Computed properties of SbRuO3 (R3c)

SbRuO3 was derived from BiRuO3 (R3c; itself made from BiFeO3 by substitution) by replacing Bi by Sb.

Method
Quantum ESPRESSO relaxed the cell in PBE, with GBRV 1.5 ultrasoft PBE pseudopotentials, cutoffs of 45 Ry for the orbitals and 360 Ry for the density, and Gaussian smearing of 0.1 eV. A copy was also relaxed with the machine-learned potential PET-OMat-S.

Computing times, on virtual CPUs of a shared server
Method | k-points | One run
PBE (Quantum ESPRESSO) | 7×7×7 | 1.8 min on 4 CPUs
PET-OMat-S | n/a | under 1 s on 1 CPU
One run is the wall time to compute the 10-atom cell from scratch, at fixed geometry with those k-points, plus any analysis of its bands, orbitals and charges, which differs between methods.

The density of states is a broadened average over interpolated bands, and can be 20% or more from the value at the Fermi level itself.

Structure
The crystal is trigonal (R3c). Its primitive cell in JSON:
{"lattice_angstrom": [[2.8654, 1.6543, 4.2557], [-2.8654, 1.6543, 4.2557], [0.0, -3.3086, 4.2557]], "species": ["O", "O", "O", "O", "O", "O", "Ru", "Ru", "Sb", "Sb"], "fractional": [[0.0701, 0.8747, 0.4155], [0.8747, 0.4155, 0.0701], [0.4155, 0.0701, 0.8747], [0.5701, 0.9155, 0.3747], [0.9155, 0.3747, 0.5701], [0.3747, 0.5701, 0.9155], [0.2248, 0.2248, 0.2248], [0.7248, 0.7248, 0.7248], [0.4918, 0.4918, 0.4918], [0.9918, 0.9918, 0.9918]]}

Properties
Property | PBE | PET-OMat-S
Formation energy (eV/atom) | −0.839 | n/a
Volume per atom (Å³) | 12.10 | 12.25
Bulk modulus (GPa) | n/a | 99
Density of states at E_F (states/eV per atom) | 0.55 | n/a

It has no band gap in PBE, and the states at the Fermi level are mainly Ru d and O p.

Stability
At 0 K, PET-OMat-S finds no imaginary vibration in a supercell of 80 atoms.